TiReS2TeSe (P3m1)

This crystal was modelled from TiMoS2Te2 (P3m1; itself made from MoS2 by substitution) by replacing Mo by Re, then making a 1 + 1 superlattice of Te and Se (0001) planes.

How was it computed?
The geometry is from rev-vdW-DF2 (VASP, 450 eV cutoff) under symmetry constraints. Single-point runs followed with r2SCAN+rVV10 (VASP).

Computing times, on virtual CPUs of a shared Intel Xeon server
Method | k-points | One run
rev-vdW-DF2 (VASP) | 13×13×3 | 82 s on 2 CPUs
r2SCAN+rVV10 (VASP) | 13×13×3 | 5.5 min on 1 CPU
One run is the wall time to compute the 6-atom cell from scratch, at fixed geometry with those k-points, plus any analysis of its bands, orbitals and charges, which differs between methods.

A machine-learned potential finds that this structure, once disturbed, distorts and gains at least 28 meV per atom. The formation energy's elemental references include the S8 molecule. The density of states is a broadened average over interpolated bands, and can be 20% or more from the value at the Fermi level itself.

Where are the atoms?
Trigonal, P3m1 (No. 156), with a = 3.411 Å, c = 12.531 Å
S 1c (2/3, 1/3, 0.6165), 1a (0, 0, 0.1411)
Ti 1a (0, 0, 0.7259)
Re 1c (2/3, 1/3, 0.2527)
Se 1a (0, 0, 0.3802)
Te 1c (2/3, 1/3, 0.8836)

What does the calculation predict?
Property | rev-vdW-DF2 | r2SCAN+rVV10
Formation energy (eV/atom) | −0.606 | n/a
Volume per atom (Å³) | 21.04 | n/a
Density of states within 0.4 eV of E_F (states/eV per atom) | 0.77 | 0.67

It has no band gap in rev-vdW-DF2, and the states at the Fermi level are mainly Ti d and Re d.